Crystal record: Pt4Zn2InGa (Amm2)

Pt4Zn2InGa was modelled from Pt4Zn3Ga (I4/mmm) by replacing 33.3% of the Zn by In in an ordered pattern.

Method
The DFT code relaxed the cell in r2SCAN, with the DFT code's soft PAW datasets, plane waves to 500 eV, Gaussian smearing of 0.1 eV. A copy was also relaxed with PBEsol and the machine-learned potential PET-OMAD-S.

Computing times, on virtual CPUs of a shared AMD EPYC server
Method | k-points | One run
r2SCAN | 8×9×9 | 4 min on 4 CPUs
PBEsol | 8×9×9 | 4.5 min on 2 CPUs
PET-OMAD-S | n/a | under 1 s on 1 CPU
One run is the wall time to compute the 16-atom cell from scratch, at fixed geometry with those k-points, plus any analysis of its bands, orbitals and charges, which differs between methods.

The density of states is a broadened average over interpolated bands, and can be 20% or more from the value at the Fermi level itself. The k-mesh alone changes the proportions of a cell here by 3.4%, so axial ratios and single lattice constants are uncertain by about that much.

Structure
The crystal is orthorhombic (Amm2). Its primitive cell in POSCAR format:
Pt4Zn2InGa
1.0
-4.0579 4.0579 0
-4.064 -4.064 0
-2.032 -2.032 7.3708
In Zn Ga Pt
2 4 2 8
Direct
0 0.9979 0.0042
0.5 0.7509 0.4982
0.5 0.5009 0.9983
0 0.752 0.4959
0.5 0.2489 0.5022
0 0.2483 0.5035
0 0.5024 0.9951
0.5 0.9995 0.0009
0.7494 0.1347 0.2471
0.2506 0.6182 0.2471
0.7499 0.3735 0.7533
0.2501 0.8732 0.7533
0.7494 0.6182 0.2471
0.2506 0.1347 0.2471
0.7499 0.8732 0.7533
0.2501 0.3735 0.7533

Stability
At 0 K, PET-OMAD-S finds no imaginary vibration in a supercell of 64 atoms.

Properties
Property | r2SCAN | PBEsol | PET-OMAD-S
Formation energy (eV/atom) | −0.546 | −0.496 | −0.495
Volume per atom (Å³) | 15.19 | 14.99 | 14.97
Bulk modulus (GPa) | n/a | n/a | 177
Density of states within 0.4 eV of E_F (states/eV per atom) | 0.25 | 0.26 | n/a

It has no band gap in r2SCAN.